Tetragonal Zr4Mo from first principles

This crystal was built from Ti4Mo (I4/m) by replacing Ti by Zr.

Method
Our DFT code relaxed the cell in r2SCAN, with our DFT code's soft PAW datasets, plane waves to 500 eV, Gaussian smearing of 0.1 eV. A copy was also relaxed with PBEsol (our DFT code).

Computing times, on virtual CPUs of a shared AMD EPYC server
Method | k-points | One run
r2SCAN (our DFT code) | 12×12×12 | 77 s on 1 CPU
PBEsol (our DFT code) | 12×12×12 | 55 s on 1 CPU
mBEEF (VASP) | 12×12×12 | not given
r2SCAN+rVV10 (VASP) | 12×12×12 | not given
HSE06 (our DFT code) | 10×10×10 | 2.1 min on 12 CPUs
HSEsol (our DFT code) | 10×10×10 | 46 s on 12 CPUs
One run is the wall time to compute the 5-atom cell from scratch, at fixed geometry with those k-points, plus any analysis of its bands, orbitals and charges, which differs between methods.

The plasma energy is the unscreened one, from the bands' slopes on the Fermi surface, which was sampled on a fine grid of its own, and not on the k-mesh. It is not the plasmon's energy, which is shifted by transitions between bands. Among metals that have been measured, Drude fits to optical data mostly come within 10% of such values for simple and noble metals. They are up to about 40% lower for transition metals and their compounds, and lower still for strongly correlated ones. The mean over directions is a root mean square. The resistivity is only the part that phonons cause in a perfect, ordered crystal, by the Boltzmann equation with harmonic phonons and no thermal expansion. In tests, half of 74 compounds measured 1.1 to 2 times r2SCAN's value, or 1.2 to 2.1 times PBEsol's, in part from their defects. A quarter measured more, carbides often several times as much, and a few about a third less than was computed. With a mean free path under about 3 nm a real metal's resistivity begins to saturate. That is left out, and may be why PBEsol puts titanium's and vanadium's about 25% high. Vanadium's is 60% high in r2SCAN, which makes its coupling too strong. The mean over directions is the inverse of the mean conductivity, and is near a polycrystal's value.

Structure
The crystal is tetragonal (I4/m). Its primitive cell in JSON:
{"lattice_angstrom": [[-3.9684, 3.9684, 1.7098], [3.9684, -3.9684, 1.7098], [3.9684, 3.9684, -1.7098]], "species": ["Zr", "Zr", "Zr", "Zr", "Mo"], "fractional": [[0.2269, 0.4123, 0.6392], [0.7731, 0.5877, 0.3608], [0.5877, 0.2269, 0.8146], [0.4123, 0.7731, 0.1854], [0.0, 0.0, 0.0]]}

Properties
Formation energy (eV/atom): r2SCAN gives −0.015, PBEsol gives −0.029
Volume per atom (Å³): r2SCAN gives 21.54, PBEsol gives 20.59
Resistivity from phonons at 300 K (mean over directions), in μΩ cm: r2SCAN gives 69.5, PBEsol gives 55.8
Drude plasma energy (mean over directions), in eV: r2SCAN gives 4.15, PBEsol gives 4.58

It has no band gap in r2SCAN, and the states at the Fermi level are mainly Zr d. It has none in HSE06 or HSEsol either.

Stability
At 0 K, r2SCAN finds no imaginary vibration in a supercell of 320 atoms.